Relaxed structures: Fe6Ga2Al

One point defect at a time was put into Fe6Ga2Al: Al-on-Fe antisite (next to 1 Al, 9 Fe and 4 Ga); Al-on-Ga antisite. The perfect cell has 27 atoms. Its lattice was held, and the atoms relaxed.

A neutral Al-on-Fe antisite (next to 1 Al, 9 Fe and 4 Ga) in Fe6Ga2Al (C2/m), 27-atom cell, spin-polarized, relaxed in r2SCAN:
27
Lattice="-6.5028 0 3.8235 0.2392 -6.5632 3.8241 0.2392 6.5632 3.8241" pbc="T T T"
Al -1.006 0.007 1.916
Fe -3.252 -0.013 3.163
Ga 0.224 -4.452 3.832
Ga -1.946 -2.087 3.796
Ga -2.01 2.109 3.824
Ga 0.187 4.465 3.797
Fe -5.293 -0.007 4.485
Fe -0.767 0.013 4.494
Fe -1.986 -4.337 5.103
Al -4.194 -2.23 5.088
Fe 0.276 -2.205 5.088
Fe -4.226 2.199 5.087
Fe 0.304 2.213 5.098
Fe -1.971 4.364 5.103
Al -2.979 0.067 5.749
Fe -4.081 -4.373 6.413
Fe -6.309 -2.211 6.377
Fe -1.823 -2.197 6.376
Fe -6.312 2.212 6.379
Fe -1.794 2.235 6.375
Fe -4.062 4.335 6.371
Fe -5.25 -0.03 6.957
Fe -0.748 0.016 6.979
Ga -4.01 2.033 7.614
Ga -4.012 -2.106 7.707
Fe -2.774 -0.012 8.316
Al -5.014 -0.01 9.558

A neutral Al-on-Fe antisite (next to 1 Al, 9 Fe and 4 Ga) in Fe6Ga2Al (C2/m), 27-atom cell, spin-polarized, relaxed in PBEsol:
27
Lattice="-6.4064 0 3.7477 0.2506 -6.4305 3.7736 0.2506 6.4305 3.7736" pbc="T T T"
Al -0.978 -0.005 1.868
Fe -3.195 -0.005 3.111
Ga -1.919 -2.059 3.746
Ga -1.97 2.089 3.768
Ga 0.198 4.372 3.75
Fe -5.179 0.002 4.407
Fe -0.738 0.013 4.415
Fe -1.931 -4.254 5.028
Al -4.149 -2.17 5.019
Fe 0.27 -2.172 5.031
Fe -4.167 2.164 5.003
Fe 0.317 2.165 5.027
Fe -1.939 4.275 5.03
Al -2.918 0.088 5.659
Fe -3.98 -4.294 6.287
Fe -6.232 -2.177 6.282
Fe -1.791 -2.139 6.279
Fe -6.196 2.155 6.271
Fe -1.719 2.188 6.287
Fe -3.964 4.257 6.28
Fe -5.16 -0.034 6.842
Fe -0.727 0.013 6.876
Ga -6.15 -4.363 7.522
Ga -3.924 2.004 7.492
Ga -3.948 -2.08 7.596
Fe -2.709 -0.014 8.194
Al -4.922 -0.019 9.413

A neutral Al-on-Ga antisite in Fe6Ga2Al (C2/m), 27-atom cell, spin-polarized, relaxed in r2SCAN:
27
Lattice="-6.5028 0 3.8235 0.2392 -6.5632 3.8241 0.2392 6.5632 3.8241" pbc="T T T"
Al -1.004 -0.005 1.912
Fe -3.238 0.002 3.159
Ga 0.239 -4.461 3.825
Ga -2.021 -2.116 3.826
Ga -2.008 2.102 3.823
Fe -5.273 0.002 4.488
Fe -0.783 -0.005 4.494
Fe -1.968 -4.361 5.095
Fe -4.215 -2.202 5.099
Fe 0.281 -2.208 5.093
Fe -4.212 2.215 5.095
Fe 0.278 2.206 5.095
Fe -1.96 4.351 5.093
Al -3.02 0.015 5.751
Fe -4.06 -4.348 6.376
Fe -6.312 -2.212 6.378
Fe -1.81 -2.208 6.379
Fe -6.304 2.203 6.377
Fe -1.808 2.206 6.377
Fe -4.057 4.361 6.373
Fe -5.257 -0.001 6.974
Fe -0.747 -0.005 6.978
Ga -4.016 -2.096 7.648
Al -4.016 2.102 7.648
Ga -6.25 4.448 7.646
Fe -2.776 -0.001 8.322
Al -5.013 0.015 9.544

A neutral Al-on-Ga antisite in Fe6Ga2Al (C2/m), 27-atom cell, spin-polarized, relaxed in PBEsol:
27
Lattice="-6.4064 0 3.7477 0.2506 -6.4305 3.7736 0.2506 6.4305 3.7736" pbc="T T T"
Al -0.984 -0.005 1.883
Fe -3.193 0.001 3.11
Ga -1.982 -2.085 3.768
Ga -1.97 2.073 3.766
Fe -5.182 0.001 4.402
Fe -0.749 -0.006 4.428
Fe -1.932 -4.274 5.023
Fe -4.153 -2.154 5.021
Fe 0.286 -2.159 5.028
Fe -4.154 2.165 5.016
Fe 0.282 2.157 5.029
Fe -1.926 4.266 5.02
Al -2.961 0.012 5.663
Fe -3.97 -4.266 6.27
Fe -6.198 -2.165 6.266
Fe -1.753 -2.159 6.284
Fe -6.192 2.156 6.263
Fe -1.749 2.157 6.283
Fe -3.971 4.277 6.266
Fe -5.172 0.002 6.866
Fe -0.718 -0.006 6.884
Ga -6.155 -4.357 7.52
Ga -3.937 -2.067 7.53
Al -3.937 2.075 7.53
Ga -6.143 4.345 7.519
Fe -2.702 0.002 8.194
Al -4.913 0.012 9.397
